Relaxed structures: Co2NiSi6

Films of Co2NiSi6 with (11-20) faces were cut to different thicknesses. Each has the bulk's composition, and bare surfaces. Indices refer to the conventional cell of the ordered crystal (P-3m1). On the cubic axes of the simpler crystal in which Co and Ni aren't told apart, (11-20) is of the type {110}. The in-plane lattice was held at the bulk's, and all atoms relaxed.

The (11-20) surface of Co2NiSi6 (P-3m1), 3.8 Å film, relaxed in PBE (GPAW):
18
Lattice="9.3695 0 0 0 6.581 0 0 0 14.8954" pbc="T T F"
Co 6.259 1.114 6.43
Ni 0 3.291 6.391
Co 3.111 5.467 6.43
Si 8.617 1.028 6.567
Si 3.898 1.118 6.576
Si 2.406 3.237 6.576
Si 6.963 3.344 6.576
Si 5.471 5.463 6.576
Si 0.752 5.553 6.567
Si 6.963 0.053 8.319
Si 5.471 2.172 8.32
Si 0.752 2.262 8.328
Si 8.617 4.319 8.328
Si 3.898 4.409 8.32
Si 2.406 6.528 8.319
Ni 0 0 8.505
Co 3.111 2.176 8.466
Co 6.259 4.405 8.466

The (11-20) surface of Co2NiSi6 (P-3m1), 5.7 Å film, relaxed in PBE (GPAW):
27
Lattice="9.3695 0 0 0 6.581 0 0 0 16.7909" pbc="T T F"
Si 8.595 1.047 6.451
Co 6.254 1.096 6.51
Ni 0 3.291 6.507
Si 2.362 3.312 6.532
Si 7.008 3.269 6.532
Si 0.774 5.534 6.451
Co 3.115 5.485 6.51
Si 3.94 1.09 6.551
Si 5.43 5.491 6.551
Ni 0 0 8.395
Si 7.009 0.032 8.395
Si 0.774 2.181 8.395
Co 3.092 2.199 8.395
Si 5.455 2.182 8.395
Si 3.915 4.399 8.395
Co 6.278 4.382 8.395
Si 8.596 4.4 8.395
Si 2.361 6.549 8.395
Si 3.94 1.09 10.24
Si 5.43 5.491 10.24
Si 8.595 1.047 10.34
Co 6.254 1.096 10.281
Ni 0 3.291 10.284
Si 2.362 3.312 10.259
Si 7.008 3.269 10.259
Si 0.774 5.534 10.34
Co 3.115 5.485 10.281

The (11-20) surface of Co2NiSi6 (P-3m1), 7.6 Å film, relaxed in PBE (GPAW):
36
Lattice="9.3695 0 0 0 6.581 0 0 0 18.6863" pbc="T T F"
Ni 0 3.291 6.41
Si 8.626 1.007 6.475
Si 3.906 1.121 6.506
Co 6.256 1.111 6.459
Si 2.425 3.235 6.484
Si 6.945 3.346 6.484
Co 3.113 5.47 6.459
Si 5.464 5.46 6.506
Si 0.743 5.574 6.475
Si 6.985 0.035 8.335
Si 0.799 2.195 8.293
Si 8.57 4.386 8.293
Si 2.384 6.546 8.335
Co 3.104 2.18 8.446
Si 5.455 2.193 8.352
Si 3.915 4.388 8.352
Co 6.265 4.401 8.446
Ni 0 0 8.508
Co 6.265 1.111 10.241
Ni 0 3.291 10.178
Co 3.104 5.47 10.241
Si 3.915 1.098 10.335
Si 5.455 5.483 10.335
Si 8.57 1.096 10.393
Si 2.384 3.256 10.352
Si 6.985 3.325 10.352
Si 0.799 5.485 10.393
Si 6.945 0.055 12.203
Co 3.113 2.18 12.228
Si 5.464 2.169 12.18
Si 0.743 2.284 12.211
Si 8.626 4.297 12.211
Si 3.906 4.412 12.18
Co 6.256 4.401 12.228
Si 2.425 6.526 12.203
Ni 0 0 12.276
